Relaxed structures: Ga2AlNSb2

Biaxial strain was applied to Ga2AlNSb2 in the (110) plane. Positive strain is tensile. Indices refer to the conventional cell of the ordered crystal (I-4m2). The atoms and the rest of the lattice relaxed, so that the only stress is the imposed one.

Ga2AlNSb2 (I-4m2), -2% biaxial strain in the (110) plane, relaxed in PBE (VASP):
{"group": "F222", "cell": {"a": 5.515, "b": 5.756, "c": 17.035}, "sites": [["Al", "4a", 0, 0, 0], ["Ga", "8g", 0, 0, 0.3007], ["N", "4d", 0.25, 0.25, 0.75], ["Sb", "8h", 0.25, 0.25, 0.0984]]}

Ga2AlNSb2 (I-4m2), -1% biaxial strain in the (110) plane, relaxed in PBE (VASP):
{"group": "F222", "cell": {"a": 5.571, "b": 5.693, "c": 17.208}, "sites": [["Al", "4a", 0, 0, 0], ["Ga", "8g", 0, 0, 0.301], ["N", "4d", 0.25, 0.25, 0.75], ["Sb", "8h", 0.25, 0.25, 0.0981]]}

Ga2AlNSb2 (I-4m2), +1% biaxial strain in the (110) plane, relaxed in PBE (VASP):
{"group": "F222", "cell": {"a": 5.559, "b": 5.684, "c": 17.556}, "sites": [["Al", "4a", 0, 0, 0], ["Ga", "8g", 0, 0, 0.3011], ["N", "4c", 0.25, 0.25, 0.25], ["Sb", "8h", 0.25, 0.25, 0.5976]]}

Ga2AlNSb2 (I-4m2), +2% biaxial strain in the (110) plane, relaxed in PBE (VASP):
{"group": "F222", "cell": {"a": 5.489, "b": 5.74, "c": 17.73}, "sites": [["Al", "4a", 0, 0, 0], ["Ga", "8g", 0, 0, 0.301], ["N", "4c", 0.25, 0.25, 0.25], ["Sb", "8h", 0.25, 0.25, 0.5973]]}

Ga2AlNSb2 (I-4m2), +2% biaxial strain in the (110) plane, other dimensions held, relaxed in PBE (VASP):
{"group": "F222", "cell": {"a": 5.627, "b": 5.74, "c": 17.73}, "sites": [["Al", "4a", 0, 0, 0], ["Ga", "8g", 0, 0, 0.3017], ["N", "4c", 0.25, 0.25, 0.25], ["Sb", "8h", 0.25, 0.25, 0.5972]]}
